BaHfB12 (P4/mmm)

BaHfB12 was derived from SrZrB12 (P4/mmm; itself made from LaB6 by substitution) by replacing Zr by Ti, then replacing Ti by Hf, then replacing Sr by Ba.

How was it computed?
We optimised the atoms and lattice with plane-wave PBE in VASP, keeping the symmetry. For comparison we relaxed it with the machine-learned potential MACE-MPA-0.

Computing times, on virtual CPUs of a shared server
Method | k-points | One run
PBE (VASP) | 8×8×4 | 2.8 min on 2 CPUs
MACE-MPA-0 | n/a | under 1 s on 1 CPU
One run is the wall time to compute the 14-atom cell from scratch, at fixed geometry with those k-points, plus any analysis of its bands, orbitals and charges, which differs between methods.

A machine-learned potential finds that this structure, once disturbed, distorts and gains at least 63 meV per atom. The density of states is a broadened average over interpolated bands, and can be 20% or more from the value at the Fermi level itself.

Where are the atoms?
{"space_group": "P4/mmm (No. 123)", "abc_angstrom": [4.148, 4.148, 8.284], "angles": [90, 90, 90], "sites": [["B", "2h", 0.5, 0.5, 0.4044], ["B", "2h", 0.5, 0.5, 0.1055], ["B", "8t", 0.1997, 0.5, 0.2594], ["Ba", "1a", 0, 0, 0], ["Hf", "1b", 0, 0, 0.5]]}

What does the calculation predict?
Method | Formation energy (eV/atom) | Volume per atom (Å³) | Density of states within 0.4 eV of E_F (states/eV per atom)
PBE | −0.169 | 10.18 | 0.13
MACE-MPA-0 | −0.189 | 10.28 | n/a

It has no band gap in PBE, and the states at the Fermi level are mainly Hf d and B p.

What is known of its stability?
At 0 K, MACE-MPA-0 finds it unstable against strain.